Relaxed structures: Pt3Se2Te4

The Se and Te atoms of Pt3Se2Te4 were arranged in different patterns on the sites that they share. All patterns used one cell of 9 atoms with 6 of these sites, and the atoms and the lattice relaxed.

Pt3Se2Te4 (Cm), relaxed in r2SCAN+D3(BJ):
{"group": "Cm", "cell": {"a": 12.44, "b": 3.949, "c": 8.625, "beta": 94.39}, "sites": [["Pt", "2a", 0.0011, 0, 0.9943], ["Pt", "2a", 0.1717, 0.5, 0.3331], ["Pt", "2a", 0.3324, 0, 0.6669], ["Se", "2a", 0.3064, 0, 0.368], ["Se", "2a", 0.4679, 0.5, 0.6946], ["Te", "2a", 0.0276, 0, 0.3043], ["Te", "2a", 0.1471, 0.5, 0.0206], ["Te", "2a", 0.1891, 0.5, 0.6425], ["Te", "2a", 0.3567, 0, 0.9756]]}

Pt3Se2Te4 (Cm), relaxed in PBE+D3(BJ):
{"group": "Cm", "cell": {"a": 12.135, "b": 3.968, "c": 8.507, "beta": 91.58}, "sites": [["Pt", "2a", 0.0005, 0, 0.9955], ["Pt", "2a", 0.1706, 0.5, 0.3336], ["Pt", "2a", 0.3348, 0, 0.6645], ["Se", "2a", 0.3088, 0, 0.3616], ["Se", "2a", 0.4734, 0.5, 0.6903], ["Te", "2a", 0.0221, 0, 0.3115], ["Te", "2a", 0.148, 0.5, 0.0195], ["Te", "2a", 0.1877, 0.5, 0.6458], ["Te", "2a", 0.3541, 0, 0.9777]]}

Pt3Se2Te4 (C2/m), C2/m order with 50% unlike pairs, relaxed in PBE+D3(BJ):
{"group": "C2/m", "cell": {"a": 12.124, "b": 3.966, "c": 8.616, "beta": 92.94}, "sites": [["Pt", "2b", 0, 0.5, 0], ["Pt", "4i", 0.1672, 0, 0.3283], ["Se", "4i", 0.0294, 0.5, 0.296], ["Te", "4i", 0.1483, 0, 0.0165], ["Te", "4i", 0.1844, 0, 0.6402]]}

Pt3Se2Te4 (C2/m), C2/m order with 44% unlike pairs, relaxed in r2SCAN+D3(BJ):
{"group": "C2/m", "cell": {"a": 12.431, "b": 3.95, "c": 8.626, "beta": 94.32}, "sites": [["Pt", "2b", 0, 0.5, 0], ["Pt", "4i", 0.1704, 0, 0.339], ["Se", "4i", 0.1955, 0, 0.6363], ["Te", "4i", 0.026, 0.5, 0.3121], ["Te", "4i", 0.1452, 0, 0.0291]]}

Pt3Se2Te4 (C2/m), C2/m order with 44% unlike pairs, relaxed in PBE+D3(BJ):
{"group": "C2/m", "cell": {"a": 12.13, "b": 3.968, "c": 8.514, "beta": 91.7}, "sites": [["Pt", "2b", 0, 0.5, 0], ["Pt", "4i", 0.1705, 0, 0.3387], ["Se", "4i", 0.1925, 0, 0.6398], ["Te", "4i", 0.0222, 0.5, 0.3152], ["Te", "4i", 0.1476, 0, 0.0247]]}

Pt3Se2Te4 (C2/m), C2/m order with 39% unlike pairs, relaxed in r2SCAN+D3(BJ):
{"group": "C2/m", "cell": {"a": 12.675, "b": 3.94, "c": 8.663, "beta": 96.0}, "sites": [["Pt", "2c", 0, 0, 0.5], ["Pt", "4i", 0.1588, 0.5, 0.8356], ["Se", "4i", 0.1294, 0.5, 0.5397], ["Te", "4i", 0.015, 0, 0.8106], ["Te", "4i", 0.1968, 0.5, 0.1454]]}

Pt3Se2Te4 (C2/m), C2/m order with 39% unlike pairs, relaxed in PBE+D3(BJ):
{"group": "C2/m", "cell": {"a": 12.354, "b": 3.958, "c": 8.506, "beta": 92.5}, "sites": [["Pt", "2c", 0, 0, 0.5], ["Pt", "4i", 0.1624, 0.5, 0.8326], ["Se", "4i", 0.1337, 0.5, 0.5299], ["Te", "4i", 0.0166, 0, 0.8134], ["Te", "4i", 0.1909, 0.5, 0.149]]}
